Relaxed structures: Rb2K3Cl5

Biaxial strain was applied to Rb2K3Cl5 in the (010) plane. Positive strain is tensile. Indices refer to the conventional cell of the ordered crystal (C2/m). On the cubic axes of the simpler crystal in which K and Rb aren't told apart, (010) is of the type {110}. The atoms and the rest of the lattice relaxed, so that the only stress is the imposed one.

Rb2K3Cl5 (C2/m), -1.2% biaxial strain in the (010) plane, relaxed in PBEsol (GPAW):
{"group": "C2/m", "cell": {"a": 15.896, "b": 5.395, "c": 6.507, "beta": 105.8}, "sites": [["Cl", "2a", 0, 0, 0], ["Cl", "4i", 0.0955, 0.5, 0.3965], ["Cl", "4i", 0.1974, 0, 0.8013], ["K", "2c", 0, 0, 0.5], ["K", "4i", 0.099, 0.5, 0.8995], ["Rb", "4i", 0.2002, 0, 0.3008]]}

Rb2K3Cl5 (C2/m), +1.2% biaxial strain in the (010) plane, relaxed in PBEsol (GPAW):
{"group": "C2/m", "cell": {"a": 16.282, "b": 5.294, "c": 6.665, "beta": 105.8}, "sites": [["Cl", "2a", 0, 0, 0], ["Cl", "4i", 0.0954, 0.5, 0.3971], ["Cl", "4i", 0.1964, 0, 0.801], ["K", "2c", 0, 0, 0.5], ["K", "4i", 0.0979, 0.5, 0.8972], ["Rb", "4i", 0.1998, 0, 0.2992]]}

Rb2K3Cl5 (C2/m), +2.4% biaxial strain in the (010) plane, relaxed in PBEsol (GPAW):
{"group": "C2/m", "cell": {"a": 16.476, "b": 5.244, "c": 6.744, "beta": 105.8}, "sites": [["Cl", "2a", 0, 0, 0], ["Cl", "4i", 0.0953, 0.5, 0.3973], ["Cl", "4i", 0.1956, 0, 0.8008], ["K", "2c", 0, 0, 0.5], ["K", "4i", 0.097, 0.5, 0.8953], ["Rb", "4i", 0.1997, 0, 0.298]]}

Rb2K3Cl5 (C2/m), +2.4% biaxial strain in the (010) plane, other dimensions held, relaxed in PBEsol (GPAW):
{"group": "C2/m", "cell": {"a": 16.476, "b": 5.345, "c": 6.744, "beta": 105.8}, "sites": [["Cl", "2a", 0, 0, 0], ["Cl", "4i", 0.0954, 0.5, 0.3966], ["Cl", "4i", 0.196, 0, 0.8004], ["K", "2c", 0, 0, 0.5], ["K", "4i", 0.0972, 0.5, 0.8954], ["Rb", "4i", 0.1996, 0, 0.298]]}
